Relaxed structures: PdF4

Films of PdF4 with (100) faces were cut to different thicknesses. Each has the bulk's composition, and bare surfaces. The in-plane lattice was held at the bulk's, and all atoms relaxed.

PdF4 (Fdd2), relaxed in PBEsol:
{"group": "Fdd2", "cell": {"a": 9.211, "b": 9.313, "c": 5.949}, "sites": [["F", "16b", 0.1065, 0.0964, 0.3824], ["F", "16b", 0.1074, 0.0971, 0.9136], ["Pd", "8a", 0, 0, 0.1265]]}

The (100) surface of PdF4 (Fdd2), 6.9 Å film, relaxed in PBEsol:
15
Lattice="5.5253 0.0005 0 -2.3235 5.013 0 0 0 19.5846" pbc="T T F"
F 4.212 0.732 6.499
F 0.526 3.508 6.452
Pd 2.776 0.035 7.476
F 2.695 1.862 8.329
F -1.155 4.512 8.283
F 0.054 2.048 8.881
F 1.521 4.336 8.974
Pd 1.585 2.518 9.792
F 3.262 3.224 10.611
F 1.803 0.931 10.704
F 4.547 0.871 11.301
F 0.523 3.249 11.256
Pd -1.168 2.554 12.109
F 2.928 1.974 13.132
F -1.14 4.149 13.086

The (100) surface of PdF4 (Fdd2), 11.5 Å film, relaxed in PBEsol:
25
Lattice="5.5253 0.0005 0 -2.3235 5.013 0 0 0 24.1893" pbc="T T F"
F 0.567 3.514 6.468
F 4.415 0.642 6.817
Pd 2.768 0.038 7.492
F -1.328 4.631 7.895
F 2.64 1.901 8.284
F 0.007 2.136 8.854
F 1.545 4.367 9.003
Pd 1.557 2.538 9.762
F 1.722 0.873 10.547
F 3.266 3.204 10.631
F 4.504 0.867 11.228
F 0.487 3.218 11.256
Pd 4.329 2.488 12.095
F -1.242 4.322 12.933
F 2.784 1.966 12.961
F -0.101 1.825 13.558
F 1.636 4.457 13.643
Pd -2.31 5.008 14.427
F 1.679 0.752 15.186
F 3.504 3.432 15.335
F 4.506 0.71 15.905
F 0.803 3.27 16.294
Pd 2.762 0.042 16.698
F 2.617 1.79 17.372
F -1.008 4.519 17.721

The (100) surface of PdF4 (Fdd2), 13.8 Å film, relaxed in PBEsol:
30
Lattice="5.5253 0.0005 0 -2.3235 5.013 0 0 0 26.4916" pbc="T T F"
F 0.597 3.512 6.45
F 4.446 0.638 6.804
Pd 2.803 0.031 7.483
F -1.292 4.621 7.892
F 2.681 1.892 8.286
F 0.045 2.129 8.828
F 1.582 4.357 8.99
Pd 1.586 2.53 9.754
F 1.744 0.865 10.541
F 3.282 3.199 10.645
F 4.538 0.864 11.179
F 0.502 3.215 11.237
Pd 4.359 2.461 12.086
F 2.827 1.908 12.953
F -1.208 4.28 12.966
F -0.046 1.774 13.525
F 1.665 4.415 13.539
Pd 3.197 4.967 14.405
F 1.663 0.708 15.255
F 3.377 3.371 15.313
F 4.444 0.693 15.846
F 0.582 3.372 15.95
Pd 2.747 0.023 16.737
F 2.743 1.851 17.501
F -1.117 4.636 17.663
F 1.519 4.398 18.206
F -0.13 2.114 18.599
Pd 1.641 2.538 19.009
F 3.285 3.144 19.688
F 1.759 1.006 20.042
